Relaxed structures: GaAlAsSb

Films of GaAlAsSb with (010) faces were cut to different thicknesses. Each has the bulk's composition, and bare surfaces. Indices refer to the conventional cell of the ordered crystal (Pmc21). The in-plane lattice was held at the bulk's, and all atoms relaxed.

The (010) surface of GaAlAsSb (Pmc21), 7.2 Å film, relaxed in HSE06 (VASP):
8
Lattice="6.8711 0 0 0 4.1751 0 0 0 17.7537" pbc="T T F"
Sb 0.824 2.088 6.187
Ga 3.232 2.088 7.115
Al 0.116 0 7.663
As 4.431 0 7.733
As 0.995 0 10.021
Al 3.551 0 10.091
Ga 6.668 2.088 10.639
Sb 4.259 2.088 11.567

The (010) surface of GaAlAsSb (Pmc21), 7.2 Å film, relaxed in PBEsol (VASP):
8
Lattice="6.8596 0 0 0 4.1708 0 0 0 17.7537" pbc="T T F"
Sb 0.812 2.085 6.203
Ga 3.214 2.085 7.136
Al 0.129 0 7.701
As 4.434 0 7.7
As 1.004 0 10.054
Al 3.559 0 10.053
Ga 6.644 2.085 10.617
Sb 4.242 2.085 11.55

The (010) surface of GaAlAsSb (Pmc21), 7.2 Å film, relaxed in r2SCAN (VASP):
8
Lattice="6.8739 0 0 0 4.1788 0 0 0 17.7537" pbc="T T F"
Sb 0.829 2.089 6.195
Ga 3.24 2.089 7.108
Al 0.107 0 7.669
As 4.43 0 7.727
As 0.993 0 10.027
Al 3.544 0 10.084
Ga 6.677 2.089 10.646
Sb 4.266 2.089 11.559

The (010) surface of GaAlAsSb (Pmc21), 21.6 Å film, relaxed in HSE06 (VASP):
24
Lattice="6.8711 0 0 0 4.1751 0 0 0 32.1593" pbc="T T F"
Sb 0.729 2.088 6.171
Ga 3.141 2.088 7.061
Al 0.047 0 7.665
As 4.359 0 7.677
As 0.898 0 9.994
Al 3.379 0 9.979
Ga 0.142 2.088 11.142
Sb 4.357 2.088 11.253
Sb 0.907 2.088 13.682
Ga 3.556 2.088 13.779
As 4.343 0 14.914
Al 6.822 0 14.975
As 0.907 0 17.245
Al 3.387 0 17.185
Ga 0.12 2.088 18.381
Sb 4.342 2.088 18.477
Sb 0.921 2.088 20.907
Ga 3.578 2.088 21.017
As 4.333 0 22.166
Al 6.814 0 22.18
As 0.923 0 24.482
Al 3.482 0 24.494
Ga 6.577 2.088 25.099
Sb 4.165 2.088 25.988

The (010) surface of GaAlAsSb (Pmc21), 21.6 Å film, relaxed in PBEsol (VASP):
24
Lattice="6.8596 0 0 0 4.1708 0 0 0 32.1593" pbc="T T F"
Sb 0.717 2.085 6.2
Ga 3.115 2.085 7.116
Al 0.047 0 7.703
As 4.353 0 7.678
As 0.896 0 10.025
Al 3.377 0 9.983
Ga 0.147 2.085 11.164
Sb 4.359 2.085 11.263
Sb 0.914 2.085 13.692
Ga 3.555 2.085 13.778
As 4.334 0 14.906
Al 6.811 0 14.982
Al 3.381 0 17.177
As 0.904 0 17.254
Ga 0.125 2.085 18.381
Sb 4.344 2.085 18.467
Sb 0.929 2.085 20.896
Ga 3.577 2.085 20.995
As 4.326 0 22.134
Al 6.807 0 22.176
As 0.923 0 24.481
Al 3.476 0 24.456
Ga 6.545 2.085 25.043
Sb 4.146 2.085 25.96

The (010) surface of GaAlAsSb (Pmc21), 21.6 Å film, relaxed in r2SCAN (VASP):
24
Lattice="6.8739 0 0 0 4.1788 0 0 0 32.1593" pbc="T T F"
Sb 0.732 2.089 6.185
Ga 3.144 2.089 7.063
Al 0.037 0 7.677
As 4.357 0 7.676
As 0.897 0 10.002
Al 3.377 0 9.98
Ga 0.144 2.089 11.15
Sb 4.362 2.089 11.255
Sb 0.912 2.089 13.687
Ga 3.56 2.089 13.779
As 4.346 0 14.913
Al 6.823 0 14.978
As 0.909 0 17.246
Al 3.386 0 17.181
Ga 0.123 2.089 18.38
Sb 4.349 2.089 18.473
Sb 0.926 2.089 20.905
Ga 3.581 2.089 21.009
As 4.334 0 22.158
Al 6.814 0 22.179
As 0.92 0 24.483
Al 3.474 0 24.482
Ga 6.581 2.089 25.096
Sb 4.169 2.089 25.974
